Orthorhombic In3AsP2 from first principles

This crystal was modelled from GaP (P63mc) by replacing 33.3% of the P by As in an ordered pattern, then replacing Ga by In.

VASP relaxed the cell in PBEsol, with PBE PAW potentials (P, As, In_d), a 450 eV cutoff, Gaussian smearing of 0.02 eV. That geometry also served for G0W0@PBE (VASP). A copy was also relaxed with the machine-learned potential PET-OMAD-S.

Computing times, on virtual CPUs of a shared server
Method | k-points | One run
PBEsol (VASP) | 4×4×4 | not given
r2SCAN (GPAW) | 4×4×4 | 6.3 min on 4 CPUs
HSE06+D3(BJ) (VASP) | 2×2×2 | not given
G0W0@PBE (VASP) | 2×2×2 | not given
PET-OMAD-S | n/a | under 1 s on 1 CPU
One run is the wall time to compute the 12-atom cell from scratch, at fixed geometry with those k-points, plus any analysis of its bands, orbitals and charges, which differs between methods.

The G0W0@PBE gap is rough, as its k-mesh is coarse. The formation energy's elemental references include orthorhombic P.

The crystal is orthorhombic, Cmc21 (No. 36), with a = 12.592 Å, b = 7.271 Å, c = 6.890 Å. Its sites are P 8b (0.1680, 0.165, 0.126); As 4a (0, 0.669, 0.126); In 8b (0.1707, 0.163, 0.496), 4a (0, 0.325, 0.008).

Property | Method and value
Band gap (eV) | PBEsol gives 0.31, G0W0@PBE gives 0.85
Formation energy (eV/atom) | PBEsol gives −0.193, PET-OMAD-S gives −0.198
Volume per atom (Å³) | PBEsol gives 26.28, PET-OMAD-S gives 26.31
Bulk modulus (GPa) | PET-OMAD-S gives 61

In PBEsol the gap is direct in this ordered cell; the valence edge is mainly P p and As p; the conduction edge is mainly In s and P s. The hybrid HSE06+D3(BJ) in the program VASP disagrees on the band gap, giving 1.20 eV.

The measured band gap is 1.086 eV at 4 K (Göransson et al., 2019; on samples of about this composition whose sites are disordered; on nanostructures), while G0W0@PBE gives 0.85 eV.

At 0 K, PET-OMAD-S finds no imaginary vibration in a supercell of 24 atoms.